Relaxed structures: In2PAs

Films of In2PAs with (100) faces were cut to different thicknesses. Each has the bulk's composition, and bare surfaces. Indices refer to the conventional cell of the ordered crystal (Pmn21). On the cubic axes of the simpler crystal in which P and As aren't told apart, (100) is of the type {110}. The in-plane lattice was held at the bulk's, and all atoms relaxed.

In2PAs (Pmn21), relaxed in PBE (GPAW):
{"group": "Pmn2_1", "cell": {"a": 4.283, "b": 8.585, "c": 6.052}, "sites": [["As", "2a", 0, 0.1284, 0.001], ["In", "2a", 0, 0.3811, 0.2578], ["In", "2a", 0, 0.8683, 0.2415], ["P", "2a", 0, 0.621, 0.9998]]}

The (100) surface of In2PAs (Pmn21), 4.3 Å film, relaxed in PBE (GPAW):
8
Lattice="8.5846 0 0 0 6.0521 0 0 0 15.1464" pbc="T T F"
As 1.074 0.218 6.16
P 5.363 0.225 6.329
In 3.24 1.304 7.233
In 7.491 1.28 7.26
In 1.094 4.306 7.886
In 5.344 4.33 7.913
P 3.221 3.251 8.817
As 7.51 3.244 8.987

The (100) surface of In2PAs (Pmn21), 6.4 Å film, relaxed in PBE (GPAW):
12
Lattice="8.5846 0 0 0 6.0521 0 0 0 17.2929" pbc="T T F"
As 1.102 6.008 6.203
P 5.333 6.046 6.326
In 3.249 1.342 6.884
In 7.478 1.254 6.858
P 3.233 3.239 8.646
As 7.501 3.24 8.646
In 1.127 4.789 8.646
In 5.314 4.822 8.646
In 3.249 1.342 10.409
In 7.478 1.254 10.434
P 5.333 6.046 10.967
As 1.102 6.008 11.089

The (100) surface of In2PAs (Pmn21), 8.6 Å film, relaxed in PBE (GPAW):
16
Lattice="8.5846 0 0 0 6.0521 0 0 0 19.4393" pbc="T T F"
As 1.105 6.027 6.167
P 5.333 6.047 6.318
In 7.48 1.194 6.979
In 3.249 1.28 7.016
In 1.124 4.656 8.476
In 5.32 4.716 8.526
P 3.24 3.173 8.722
As 7.496 3.167 8.721
As 1.089 0.141 10.718
P 5.344 0.147 10.718
In 3.264 1.69 10.914
In 7.461 1.63 10.963
In 5.335 4.306 12.423
In 1.104 4.22 12.46
P 3.251 3.021 13.121
As 7.48 3.001 13.272
